La3Y2Au3 (Immm)

The starting structure is a calculated one from the Alexandria database (agm005577715).

The geometry is from r2SCAN (our DFT code, 500 eV cutoff) under symmetry constraints. Single-point runs followed with the hybrid HSE06 (our DFT code). Values from PBEsol (our DFT code) and the machine-learned potential PET-OMAD-S follow a separate relaxation.

Computing times, on virtual CPUs of a shared AMD EPYC server
Method | k-points | One run
r2SCAN (our DFT code) | 10×10×10 | 2.3 min on 2 CPUs
r2SCAN (VASP) | 10×10×10 | not given
PBEsol (our DFT code) | 10×10×10 | 2.6 min on 1 CPU
HSE06 (our DFT code) | 10×10×10 | 1.7 min on 16 CPUs
PET-OMAD-S | n/a | under 1 s on 1 CPU
One run is the wall time to compute the 8-atom cell from scratch, at fixed geometry with those k-points, plus any analysis of its bands, orbitals and charges, which differs between methods.

HSE06 tends to make a metal's bands too wide and its moments too large, so a GGA is often nearer to measurement. The density of states is a broadened average over interpolated bands, and can be 20% or more from the value at the Fermi level itself.

Property | Method and value
Formation energy (eV/atom) | r2SCAN gives −0.649, PBEsol gives −0.568, PET-OMAD-S gives −0.624
Volume per atom (Å³) | r2SCAN gives 28.33, PBEsol gives 26.97, PET-OMAD-S gives 27.19
Bulk modulus (GPa) | PBEsol gives 60, PET-OMAD-S gives 58
Density of states at E_F (states/eV per atom) | r2SCAN gives 0.89, HSE06 gives 0.73, PBEsol gives 0.99
Shear modulus (GPa) | PBEsol gives 20, PET-OMAD-S gives 13
Debye temperature from elasticity (K) | PBEsol gives 167, PET-OMAD-S gives 135
Highest phonon at Γ (cm⁻¹) | PBEsol gives 172, PET-OMAD-S gives 163

It has no band gap in r2SCAN. It has none in HSE06 either.

At 0 K, PBEsol finds a vibration that is very soft or unstable.

data_La3Y2Au3
_symmetry_space_group_name_H-M 'Immm'
_symmetry_Int_Tables_number 71
_cell_length_a 3.765
_cell_length_b 5.401
_cell_length_c 22.286
_cell_angle_alpha 90
_cell_angle_beta 90
_cell_angle_gamma 90
loop_
_atom_site_label
_atom_site_fract_x
_atom_site_fract_y
_atom_site_fract_z
Y1 0 0 0.228
La1 0 0 0
La2 0 0.5 0.1167
Au1 0 0 0.5
Au2 0.5 0 0.1252